Relaxed structures: Zr4MoIr3

In Zr4MoIr3, every Zr atom was replaced by Nb, Hf or Ta. Each began in the structure of Zr4MoIr3, and the atoms and the lattice relaxed within its symmetry.

Zr4MoIr3 (I4/mmm), relaxed in PBEsol:
{"group": "I4/mmm", "cell": {"a": 4.658, "c": 12.85}, "sites": [["Ir", "2b", 0, 0, 0.5], ["Ir", "4e", 0, 0, 0.2499], ["Mo", "2a", 0, 0, 0], ["Zr", "8g", 0, 0.5, 0.1252]]}

Nb4MoIr3 (I4/mmm), unstable to distortion according to a learned potential, relaxed in PBEsol:
{"group": "I4/mmm", "cell": {"a": 4.643, "c": 11.886}, "sites": [["Ir", "2b", 0, 0, 0.5], ["Ir", "4e", 0, 0, 0.2596], ["Mo", "2a", 0, 0, 0], ["Nb", "8g", 0, 0.5, 0.126]]}

Ta4MoIr3 (I4/mmm), unstable to distortion according to a learned potential, relaxed in PBEsol:
{"group": "I4/mmm", "cell": {"a": 4.637, "c": 11.932}, "sites": [["Ir", "2b", 0, 0, 0.5], ["Ir", "4e", 0, 0, 0.2592], ["Mo", "2a", 0, 0, 0], ["Ta", "8g", 0, 0.5, 0.1265]]}

Ta4MoIr3 (I4/mmm), held on the lattice of Zr4MoIr3, relaxed in r2SCAN:
{"group": "I4/mmm", "cell": {"a": 4.696, "c": 12.959}, "sites": [["Ir", "2b", 0, 0, 0.5], ["Ir", "4e", 0, 0, 0.2302], ["Mo", "2a", 0, 0, 0], ["Ta", "8g", 0, 0.5, 0.125]]}

Ta4MoIr3 (I4/mmm), held on the lattice of Zr4MoIr3, relaxed in PBEsol:
{"group": "I4/mmm", "cell": {"a": 4.658, "c": 12.85}, "sites": [["Ir", "2b", 0, 0, 0.5], ["Ir", "4e", 0, 0, 0.2333], ["Mo", "2a", 0, 0, 0], ["Ta", "8g", 0, 0.5, 0.1252]]}
